Relaxed structures: LiCa2TcH6

One point defect at a time was put into LiCa2TcH6: H vacancy; Tc-on-Li antisite; O interstitial. The perfect cell has 40 atoms. Its lattice was held, and the atoms relaxed.

LiCa2TcH6 (Fm-3m), relaxed in HSE06 (our DFT code):
{"group": "Fm-3m", "cell": {"a": 7.291}, "sites": [["Ca", "8c", 0.25, 0.25, 0.25], ["H", "24e", 0, 0, 0.2563], ["Li", "4a", 0, 0, 0], ["Tc", "4b", 0, 0, 0.5]]}

LiCa2TcH6 (Fm-3m), relaxed in PBEsol (our DFT code):
{"group": "Fm-3m", "cell": {"a": 7.248}, "sites": [["Ca", "8c", 0.25, 0.25, 0.25], ["H", "24e", 0, 0, 0.2562], ["Li", "4a", 0, 0, 0], ["Tc", "4b", 0, 0, 0.5]]}

LiCa2TcH6 (Fm-3m), relaxed in SG4 (VASP):
{"group": "Fm-3m", "cell": {"a": 7.249}, "sites": [["Ca", "8c", 0.25, 0.25, 0.25], ["H", "24e", 0, 0, 0.2562], ["Li", "4a", 0, 0, 0], ["Tc", "4b", 0, 0, 0.5]]}

LiCa2TcH6 (Fm-3m), relaxed in r2SCAN+rVV10 (our DFT code):
{"group": "Fm-3m", "cell": {"a": 7.275}, "sites": [["Ca", "8c", 0.25, 0.25, 0.25], ["H", "24e", 0, 0, 0.2561], ["Li", "4a", 0, 0, 0], ["Tc", "4b", 0, 0, 0.5]]}

A neutral H vacancy in LiCa2TcH6 (Fm-3m), 40-atom cell, spin-polarized, relaxed in HSE06 (our DFT code):
{"group": "P4mm", "cell": {"a": 7.291, "c": 7.291}, "sites": [["Ca", "4d", 0.2478, 0.2478, 0.2506], ["Ca", "4d", 0.2507, 0.2507, 0.7496], ["H", "1a", 0, 0, 0.2567], ["H", "1a", 0, 0, 0.744], ["H", "1b", 0.5, 0.5, 0.741], ["H", "2c", 0, 0.5, 0.2443], ["H", "2c", 0, 0.5, 0.757], ["H", "4e", 0, 0.2436, 0.5006], ["H", "4e", 0, 0.2563, 0.0007], ["H", "4f", 0.2441, 0.5, 0.0026], ["H", "4f", 0.2561, 0.5, 0.4951], ["Li", "1a", 0, 0, 0.9983], ["Li", "1b", 0.5, 0.5, 0.0015], ["Li", "2c", 0, 0.5, 0.5], ["Tc", "1a", 0, 0, 0.5007], ["Tc", "1b", 0.5, 0.5, 0.5002], ["Tc", "2c", 0, 0.5, 0.001]]}

A neutral H vacancy in LiCa2TcH6 (Fm-3m), 40-atom cell, spin-polarized, relaxed in PBEsol (our DFT code):
{"group": "P4mm", "cell": {"a": 7.248, "c": 7.248}, "sites": [["Ca", "4d", 0.2479, 0.2479, 0.2509], ["Ca", "4d", 0.2508, 0.2508, 0.7496], ["H", "1a", 0, 0, 0.2566], ["H", "1a", 0, 0, 0.7441], ["H", "1b", 0.5, 0.5, 0.7407], ["H", "2c", 0, 0.5, 0.2445], ["H", "2c", 0, 0.5, 0.757], ["H", "4e", 0, 0.2437, 0.5006], ["H", "4e", 0, 0.2562, 0.0008], ["H", "4f", 0.2442, 0.5, 0.0016], ["H", "4f", 0.2559, 0.5, 0.4949], ["Li", "1a", 0, 0, 0.9987], ["Li", "1b", 0.5, 0.5, 0.0042], ["Li", "2c", 0, 0.5, 0.5002], ["Tc", "1a", 0, 0, 0.5007], ["Tc", "1b", 0.5, 0.5, 0.4999], ["Tc", "2c", 0, 0.5, 0.001]]}

A neutral H vacancy in LiCa2TcH6 (Fm-3m), 40-atom cell, spin-polarized, relaxed in r2SCAN (our DFT code):
{"group": "P4mm", "cell": {"a": 7.299, "c": 7.299}, "sites": [["Ca", "4d", 0.2479, 0.2479, 0.2507], ["Ca", "4d", 0.2506, 0.2506, 0.7496], ["H", "1a", 0, 0, 0.2572], ["H", "1a", 0, 0, 0.7437], ["H", "1b", 0.5, 0.5, 0.7403], ["H", "2c", 0, 0.5, 0.2439], ["H", "2c", 0, 0.5, 0.7573], ["H", "4e", 0, 0.2432, 0.5006], ["H", "4e", 0, 0.2567, 0.0008], ["H", "4f", 0.2438, 0.5, 0.0021], ["H", "4f", 0.2565, 0.5, 0.4956], ["Li", "1a", 0, 0, 0.9986], ["Li", "1b", 0.5, 0.5, 0.0023], ["Li", "2c", 0, 0.5, 0.4999], ["Tc", "1a", 0, 0, 0.5007], ["Tc", "1b", 0.5, 0.5, 0.4997], ["Tc", "2c", 0, 0.5, 0.0009]]}

A neutral H vacancy in LiCa2TcH6 (Fm-3m), 40-atom cell, spin-polarized, relaxed in r2SCAN+rVV10 (our DFT code):
{"group": "P4mm", "cell": {"a": 7.275, "c": 7.275}, "sites": [["Ca", "4d", 0.2479, 0.2479, 0.2507], ["Ca", "4d", 0.2507, 0.2507, 0.7496], ["H", "1a", 0, 0, 0.2566], ["H", "1a", 0, 0, 0.7444], ["H", "1b", 0.5, 0.5, 0.7406], ["H", "2c", 0, 0.5, 0.2445], ["H", "2c", 0, 0.5, 0.7567], ["H", "4e", 0, 0.2438, 0.5007], ["H", "4e", 0, 0.256, 0.0007], ["H", "4f", 0.2444, 0.5, 0.0023], ["H", "4f", 0.2559, 0.5, 0.4951], ["Li", "1a", 0, 0, 0.9986], ["Li", "1b", 0.5, 0.5, 0.003], ["Li", "2c", 0, 0.5, 0.5], ["Tc", "1a", 0, 0, 0.5008], ["Tc", "1b", 0.5, 0.5, 0.4993], ["Tc", "2c", 0, 0.5, 0.0009]]}

A neutral Tc-on-Li antisite in LiCa2TcH6 (Fm-3m), 40-atom cell, relaxed in HSE06 (our DFT code):
{"group": "Pm-3m", "cell": {"a": 7.291}, "sites": [["Ca", "8g", 0.2497, 0.2497, 0.2497], ["H", "6e", 0, 0, 0.2501], ["H", "6f", 0.2561, 0.5, 0.5], ["H", "12h", 0, 0.2437, 0.5], ["Li", "3c", 0, 0.5, 0.5], ["Tc", "1a", 0, 0, 0], ["Tc", "1b", 0.5, 0.5, 0.5], ["Tc", "3d", 0, 0, 0.5]]}

A neutral Tc-on-Li antisite in LiCa2TcH6 (Fm-3m), 40-atom cell, relaxed in PBEsol (our DFT code):
{"group": "Pm-3m", "cell": {"a": 7.248}, "sites": [["Ca", "8g", 0.2498, 0.2498, 0.2498], ["H", "6e", 0, 0, 0.25], ["H", "6f", 0.256, 0.5, 0.5], ["H", "12h", 0, 0.2437, 0.5], ["Li", "3c", 0, 0.5, 0.5], ["Tc", "1a", 0, 0, 0], ["Tc", "1b", 0.5, 0.5, 0.5], ["Tc", "3d", 0, 0, 0.5]]}

A neutral Tc-on-Li antisite in LiCa2TcH6 (Fm-3m), 40-atom cell, relaxed in r2SCAN (our DFT code):
{"group": "Pm-3m", "cell": {"a": 7.299}, "sites": [["Ca", "8g", 0.2498, 0.2498, 0.2498], ["H", "6e", 0, 0, 0.25], ["H", "6f", 0.2564, 0.5, 0.5], ["H", "12h", 0, 0.2433, 0.5], ["Li", "3c", 0, 0.5, 0.5], ["Tc", "1a", 0, 0, 0], ["Tc", "1b", 0.5, 0.5, 0.5], ["Tc", "3d", 0, 0, 0.5]]}

A neutral Tc-on-Li antisite in LiCa2TcH6 (Fm-3m), 40-atom cell, relaxed in r2SCAN+rVV10 (our DFT code):
{"group": "Pm-3m", "cell": {"a": 7.275}, "sites": [["Ca", "8g", 0.2498, 0.2498, 0.2498], ["H", "6e", 0, 0, 0.25], ["H", "6f", 0.2558, 0.5, 0.5], ["H", "12h", 0, 0.2439, 0.5], ["Li", "3c", 0, 0.5, 0.5], ["Tc", "1a", 0, 0, 0], ["Tc", "1b", 0.5, 0.5, 0.5], ["Tc", "3d", 0, 0, 0.5]]}

A neutral O interstitial in LiCa2TcH6 (Fm-3m), 40-atom cell, relaxed in HSE06 (our DFT code):
41
Lattice="0 0 7.2909 7.2909 0 0 0 7.2909 0" pbc="T T T"
H 1.901 0.009 0.084
Tc 3.678 0.009 0.098
H 5.455 0.009 0.084
H 0.033 1.877 0.079
Tc 0.033 3.655 0.088
H 1.789 3.655 0.133
Li 3.678 3.655 0.099
H 5.567 3.655 0.133
H 0.033 5.433 0.079
H 3.678 1.77 0.178
H 3.678 5.54 0.178
H 0.033 0.009 1.936
H 3.678 0.009 1.862
Ca 1.79 1.748 1.867
Ca 5.566 1.748 1.867
H 0.033 3.655 1.865
Ca 1.79 5.562 1.867
Ca 5.566 5.562 1.867
H 2.883 3.655 2.057
H 4.473 3.655 2.057
Tc 3.678 3.655 3.497
H 3.678 1.891 3.573
H 3.678 5.419 3.573
Tc 0.033 0.009 3.727
H 1.812 0.009 3.723
Li 3.678 0.009 3.707
H 5.544 0.009 3.723
H 0.033 1.79 3.721
Li 0.033 3.655 3.718
H 0.033 5.52 3.721
H 1.931 3.655 3.751
H 5.425 3.655 3.751
H 0.033 0.009 5.483
H 3.678 0.009 5.597
Ca 1.949 1.921 5.586
Ca 5.407 1.921 5.586
H 0.033 3.655 5.593
O 3.678 3.655 5.573
Ca 1.949 5.389 5.586
Ca 5.407 5.389 5.586
Li 0.033 0.009 7.25

A neutral O interstitial in LiCa2TcH6 (Fm-3m), 40-atom cell, relaxed in PBEsol (our DFT code):
41
Lattice="0 0 7.2482 7.2482 0 0 0 7.2482 0" pbc="T T T"
H 1.889 0.009 0.082
Tc 3.657 0.009 0.095
H 5.424 0.009 0.082
H 0.032 1.865 0.08
Tc 0.032 3.634 0.089
H 1.783 3.634 0.131
Li 3.657 3.634 0.124
H 5.53 3.634 0.131
H 0.032 5.402 0.08
H 3.657 1.762 0.171
H 3.657 5.505 0.171
H 0.032 0.009 1.924
H 3.657 0.009 1.853
Ca 1.781 1.736 1.862
Ca 5.533 1.736 1.862
H 0.032 3.634 1.855
Ca 1.781 5.531 1.862
Ca 5.533 5.531 1.862
H 2.865 3.634 2.024
H 4.448 3.634 2.024
H 3.657 1.874 3.542
Tc 3.657 3.634 3.479
H 3.657 5.393 3.542
Tc 0.032 0.009 3.707
H 1.802 0.009 3.705
Li 3.657 0.009 3.694
H 5.511 0.009 3.705
H 0.032 1.78 3.702
Li 0.032 3.634 3.699
H 1.91 3.634 3.717
H 5.403 3.634 3.717
H 0.032 5.487 3.702
H 0.032 0.009 5.452
O 3.657 3.634 5.545
H 3.657 0.009 5.564
Ca 1.939 1.909 5.554
Ca 5.374 1.909 5.554
H 0.032 3.634 5.561
Ca 1.939 5.358 5.554
Ca 5.374 5.358 5.554
Li 0.032 0.009 7.214

A neutral O interstitial in LiCa2TcH6 (Fm-3m), 40-atom cell, relaxed in r2SCAN (our DFT code):
41
Lattice="0 0 7.2988 7.2988 0 0 0 7.2988 0" pbc="T T T"
H 1.906 0.009 0.085
Tc 3.682 0.009 0.097
H 5.459 0.009 0.085
H 0.033 1.881 0.081
Tc 0.033 3.659 0.088
H 1.789 3.659 0.125
Li 3.682 3.659 0.112
H 5.575 3.659 0.125
H 0.033 5.436 0.081
H 3.682 1.769 0.173
H 3.682 5.548 0.173
H 0.033 0.009 1.939
H 3.682 0.009 1.861
Ca 1.792 1.749 1.87
Ca 5.572 1.749 1.87
H 0.033 3.659 1.864
Ca 1.792 5.569 1.87
Ca 5.572 5.569 1.87
H 2.883 3.659 2.058
H 4.482 3.659 2.058
Tc 3.682 3.659 3.5
H 3.682 1.894 3.577
H 3.682 5.424 3.577
Tc 0.033 0.009 3.731
H 1.812 0.009 3.725
Li 3.682 0.009 3.713
H 5.553 0.009 3.725
H 0.033 1.79 3.722
Li 0.033 3.659 3.724
H 0.033 5.528 3.722
H 1.934 3.659 3.759
H 5.43 3.659 3.759
H 0.033 0.009 5.485
H 3.682 0.009 5.605
Ca 1.953 1.924 5.593
Ca 5.411 1.924 5.593
H 0.033 3.659 5.602
O 3.682 3.659 5.584
Ca 1.953 5.394 5.593
Ca 5.411 5.394 5.593
Li 0.033 0.009 7.257

A neutral O interstitial in LiCa2TcH6 (Fm-3m), 40-atom cell, relaxed in SG4 (VASP):
41
Lattice="0 0 7.2489 7.2489 0 0 0 7.2489 0" pbc="T T T"
H 1.89 0.009 0.08
Tc 3.657 0.009 0.095
H 5.424 0.009 0.08
H 0.032 1.866 0.079
Tc 0.032 3.634 0.09
H 1.783 3.634 0.132
Li 3.657 3.634 0.124
H 5.531 3.634 0.132
H 0.032 5.402 0.079
H 3.657 1.762 0.172
H 3.657 5.506 0.172
H 0.032 0.009 1.928
H 3.657 0.009 1.853
Ca 1.782 1.737 1.863
Ca 5.531 1.737 1.863
H 0.032 3.634 1.855
Ca 1.782 5.53 1.863
Ca 5.531 5.53 1.863
H 2.87 3.634 2.022
H 4.444 3.634 2.022
H 3.657 1.874 3.544
Tc 3.657 3.634 3.478
H 3.657 5.394 3.544
Tc 0.032 0.009 3.711
H 1.801 0.009 3.708
Li 3.657 0.009 3.695
H 5.512 0.009 3.708
H 0.032 1.779 3.706
Li 0.032 3.634 3.699
H 1.91 3.634 3.711
H 5.404 3.634 3.711
H 0.032 5.489 3.706
H 0.032 0.009 5.455
O 3.657 3.634 5.541
H 3.657 0.009 5.565
Ca 1.936 1.905 5.552
Ca 5.378 1.905 5.552
H 0.032 3.634 5.563
Ca 1.936 5.363 5.552
Ca 5.378 5.363 5.552
Li 0.032 0.009 7.221

A neutral O interstitial in LiCa2TcH6 (Fm-3m), 40-atom cell, relaxed in r2SCAN+rVV10 (our DFT code):
41
Lattice="0 0 7.2751 7.2751 0 0 0 7.2751 0" pbc="T T T"
H 1.895 0.009 0.084
Tc 3.67 0.009 0.097
H 5.445 0.009 0.084
H 0.033 1.871 0.08
Tc 0.033 3.647 0.088
H 1.788 3.647 0.125
Li 3.67 3.647 0.116
H 5.552 3.647 0.125
H 0.033 5.423 0.08
H 3.67 1.768 0.173
H 3.67 5.526 0.173
H 0.033 0.009 1.93
H 3.67 0.009 1.86
Ca 1.786 1.743 1.864
Ca 5.554 1.743 1.864
H 0.033 3.647 1.862
Ca 1.786 5.551 1.864
Ca 5.554 5.551 1.864
H 2.873 3.647 2.044
H 4.468 3.647 2.044
Tc 3.67 3.647 3.487
H 3.67 1.883 3.565
H 3.67 5.411 3.565
Tc 0.033 0.009 3.721
H 1.81 0.009 3.716
Li 3.67 0.009 3.702
H 5.53 0.009 3.716
H 0.033 1.788 3.713
Li 0.033 3.647 3.712
H 1.922 3.647 3.745
H 5.418 3.647 3.745
H 0.033 5.506 3.713
H 0.033 0.009 5.473
H 3.67 0.009 5.582
Ca 1.946 1.916 5.573
Ca 5.394 1.916 5.573
H 0.033 3.647 5.579
O 3.67 3.647 5.566
Ca 1.946 5.378 5.573
Ca 5.394 5.378 5.573
Li 0.033 0.009 7.237
